Relaxed structures: Ti3Se2O4

Biaxial strain was applied to Ti3Se2O4 in the (001) plane. Positive strain is tensile. Indices refer to the conventional cell of the ordered crystal (C2). The atoms and the rest of the lattice relaxed, so that the only stress is the imposed one.

Ti3Se2O4 (C2), -3% biaxial strain in the (001) plane, relaxed in PBE (Quantum ESPRESSO):
{"group": "C2", "cell": {"a": 5.738, "b": 11.058, "c": 6.959, "beta": 93.43}, "sites": [["O", "2b", 0, 0.2707, 0.5], ["O", "2b", 0, 0.8053, 0.5], ["O", "4c", 0.1888, 0.3809, 0.1534], ["Se", "4c", 0.238, 0.0716, 0.2104], ["Ti", "2a", 0, 0.4748, 0], ["Ti", "4c", 0.2422, 0.2722, 0.3469]]}

Ti3Se2O4 (C2), -1.5% biaxial strain in the (001) plane, relaxed in PBE (Quantum ESPRESSO):
{"group": "C2", "cell": {"a": 5.827, "b": 11.228, "c": 6.867, "beta": 93.76}, "sites": [["O", "2b", 0, 0.2679, 0.5], ["O", "2b", 0, 0.8028, 0.5], ["O", "4c", 0.185, 0.3813, 0.1566], ["Se", "4c", 0.2407, 0.0746, 0.2053], ["Ti", "2a", 0, 0.4746, 0], ["Ti", "4c", 0.2413, 0.2714, 0.348]]}

Ti3Se2O4 (C2), +1.5% biaxial strain in the (001) plane, relaxed in PBE (Quantum ESPRESSO):
{"group": "C2", "cell": {"a": 6.004, "b": 11.57, "c": 6.663, "beta": 94.4}, "sites": [["O", "2b", 0, 0.2629, 0.5], ["O", "2b", 0, 0.7983, 0.5], ["O", "4c", 0.1785, 0.3819, 0.1626], ["Se", "4c", 0.2468, 0.0802, 0.1955], ["Ti", "2a", 0, 0.4743, 0], ["Ti", "4c", 0.2396, 0.2702, 0.3501]]}

Ti3Se2O4 (C2), +3% biaxial strain in the (001) plane, relaxed in PBE (Quantum ESPRESSO):
{"group": "C2", "cell": {"a": 6.093, "b": 11.741, "c": 6.553, "beta": 94.74}, "sites": [["O", "2a", 0, 0.2607, 0], ["O", "2a", 0, 0.7962, 0], ["O", "4c", 0.1756, 0.3821, 0.6653], ["Se", "4c", 0.25, 0.5828, 0.3092], ["Ti", "2b", 0, 0.4742, 0.5], ["Ti", "4c", 0.2388, 0.2696, 0.8513]]}

Ti3Se2O4 (C2), +3% biaxial strain in the (001) plane, other dimensions held, relaxed in PBE (Quantum ESPRESSO):
{"group": "C2", "cell": {"a": 6.093, "b": 11.741, "c": 6.771, "beta": 94.2}, "sites": [["O", "2b", 0, 0.2597, 0.5], ["O", "2b", 0, 0.7952, 0.5], ["O", "4c", 0.1704, 0.3808, 0.1688], ["Se", "4c", 0.2444, 0.5859, 0.8149], ["Ti", "2a", 0, 0.4713, 0], ["Ti", "4c", 0.2391, 0.2702, 0.3528]]}
